Relaxed structures: K2Pd3Se4

Films of K2Pd3Se4 with (110) faces were cut to different thicknesses. Each has the bulk's composition, and bare surfaces. Indices refer to the conventional cell of the ordered crystal (Fmmm). The in-plane lattice was held at the bulk's, and all atoms relaxed.

K2Pd3Se4 (Fmmm), relaxed in PBEsol:
{"group": "Fmmm", "cell": {"a": 6.317, "b": 10.899, "c": 13.043}, "sites": [["K", "8i", 0, 0, 0.3536], ["Pd", "4a", 0, 0, 0], ["Pd", "8e", 0.25, 0.25, 0], ["Se", "16m", 0, 0.1668, 0.126]]}

The (110) surface of K2Pd3Se4 (Fmmm), 5.5 Å film, relaxed in r2SCAN:
18
Lattice="13.349 0 0 0 6.3506 0 0 0 17.5559" pbc="T T F"
Pd 0 2.367 6.355
K 2.724 5.542 7.103
K 10.625 5.542 7.103
Se 5.451 2.367 7.36
Se 7.898 2.367 7.36
Se 1.83 2.367 7.859
Se 11.519 2.367 7.859
Pd 6.675 0.7 8.693
Pd 6.675 4.034 8.693
Pd 0 0.859 8.862
Pd 0 3.875 8.863
Se 4.845 5.542 9.697
Se 8.504 5.542 9.697
Se 1.224 5.543 10.196
Se 12.125 5.543 10.196
K 3.95 2.367 10.453
K 9.399 2.367 10.453
Pd 6.675 5.542 11.201

The (110) surface of K2Pd3Se4 (Fmmm), 5.5 Å film, relaxed in PBEsol:
18
Lattice="13.0433 0 0 0 6.2988 0 0 0 17.5559" pbc="T T F"
Pd 0 2.349 6.387
K 2.635 5.497 7.063
K 10.409 5.497 7.063
Se 5.267 2.348 7.418
Se 7.776 2.348 7.418
Se 1.819 2.348 7.877
Se 11.224 2.348 7.877
Pd 6.522 0.7 8.699
Pd 6.522 3.996 8.699
Pd 0 0.846 8.857
Pd 0 3.849 8.857
Se 4.702 5.497 9.679
Se 8.341 5.497 9.679
Se 1.254 5.497 10.138
Se 11.789 5.497 10.138
K 3.887 2.348 10.492
K 9.156 2.348 10.492
Pd 6.522 5.496 11.169

The (110) surface of K2Pd3Se4 (Fmmm), 8.2 Å film, relaxed in r2SCAN:
27
Lattice="13.349 0 0 0 6.3506 0 0 0 20.2886" pbc="T T F"
Se 4.914 3.271 6.761
Se 8.435 3.271 6.761
Pd 0 1.635 7.595
Pd 6.675 1.802 7.564
Pd 6.675 4.722 7.634
K 2.174 4.824 7.675
K 11.175 4.824 7.675
Se 5.043 0.097 8.296
Se 8.306 0.097 8.296
Se 1.738 1.562 9.2
Se 11.611 1.562 9.2
Pd 0 3.156 10.144
K 4.696 3.156 10.144
K 8.653 3.156 10.144
Pd 0 6.331 10.144
Pd 6.675 6.331 10.144
Se 1.738 4.75 11.089
Se 11.611 4.75 11.089
Se 5.043 6.215 11.992
Se 8.306 6.215 11.992
K 2.174 1.488 12.614
K 11.175 1.488 12.614
Pd 6.675 1.59 12.654
Pd 6.675 4.51 12.725
Pd 0 4.678 12.693
Se 4.914 3.042 13.527
Se 8.435 3.042 13.527

The (110) surface of K2Pd3Se4 (Fmmm), 8.2 Å film, relaxed in PBEsol:
27
Lattice="13.0433 0 0 0 6.2988 0 0 0 20.2886" pbc="T T F"
Se 4.779 3.26 6.797
Se 8.265 3.26 6.797
Pd 0 1.598 7.644
Pd 6.522 1.796 7.589
Pd 6.522 4.698 7.693
K 2.055 4.764 7.667
K 10.988 4.764 7.667
Se 4.894 0.113 8.311
Se 8.149 0.113 8.311
Se 1.74 1.544 9.223
Se 11.303 1.544 9.223
Pd 0 3.13 10.144
K 4.591 3.13 10.144
K 8.453 3.13 10.144
Pd 0 6.28 10.144
Pd 6.522 6.28 10.144
Se 1.74 4.717 11.066
Se 11.303 4.717 11.066
Se 4.894 6.148 11.978
Se 8.149 6.148 11.978
K 2.055 1.497 12.622
K 10.988 1.497 12.622
Pd 6.522 1.563 12.595
Pd 0 4.663 12.644
Pd 6.522 4.465 12.7
Se 4.779 3.001 13.492
Se 8.265 3.001 13.492

The (110) surface of K2Pd3Se4 (Fmmm), 10.9 Å film, relaxed in r2SCAN:
36
Lattice="13.349 0 0 0 6.3506 0 0 0 23.0214" pbc="T T F"
Se 5.033 3.213 6.922
Se 8.316 3.213 6.922
Pd 0 1.677 7.229
K 2.28 4.86 7.457
Pd 6.675 4.908 7.51
K 11.069 4.86 7.457
Pd 6.675 1.544 7.601
Se 5.017 0.024 8.59
Se 8.332 0.024 8.59
Se 1.701 1.62 8.908
Se 11.648 1.62 8.908
Pd 0 0.041 9.839
Pd 0 3.19 9.852
K 4.725 3.201 10.3
K 8.624 3.201 10.3
Pd 6.675 6.331 10.414
Se 1.656 4.782 10.775
Se 11.693 4.782 10.775
Se 5.018 6.283 12.246
Se 8.331 6.283 12.246
Pd 0 4.735 12.607
K 1.95 1.514 12.722
K 11.399 1.514 12.722
Pd 6.675 1.525 13.169
Pd 6.675 4.675 13.183
Se 4.973 3.095 14.113
Se 8.376 3.095 14.113
Se 1.658 4.691 14.431
Se 11.691 4.691 14.431
Pd 0 3.171 15.42
Pd 0 6.157 15.511
K 4.394 6.206 15.565
K 8.955 6.206 15.565
Pd 6.675 3.038 15.792
Se 1.641 1.503 16.1
Se 11.708 1.503 16.1

The (110) surface of K2Pd3Se4 (Fmmm), 10.9 Å film, relaxed in PBEsol:
36
Lattice="13.0433 0 0 0 6.2988 0 0 0 23.0214" pbc="T T F"
Se 4.901 3.186 7.014
Se 8.142 3.186 7.014
Pd 0 1.664 7.283
K 2.166 4.809 7.444
K 10.878 4.809 7.444
Pd 6.522 4.886 7.583
Pd 6.522 1.517 7.678
Se 4.858 0.024 8.643
Se 8.186 0.024 8.643
Se 1.706 1.616 8.928
Se 11.337 1.616 8.928
Pd 0 0.054 9.841
Pd 0 3.171 9.858
K 4.638 3.178 10.351
K 8.406 3.178 10.351
Pd 6.522 6.281 10.448
Se 1.647 4.76 10.764
Se 11.396 4.76 10.764
Se 4.875 6.215 12.258
Se 8.169 6.215 12.258
Pd 0 4.695 12.573
K 1.884 1.499 12.671
K 11.159 1.499 12.671
Pd 6.522 1.506 13.163
Pd 6.522 4.623 13.181
Se 4.816 3.061 14.094
Se 8.228 3.061 14.094
Se 1.664 4.653 14.378
Se 11.379 4.653 14.378
Pd 0 3.16 15.343
Pd 0 6.089 15.438
K 4.356 6.166 15.577
K 8.687 6.166 15.577
Pd 6.522 3.012 15.738
Se 1.621 1.491 16.007
Se 11.423 1.491 16.007
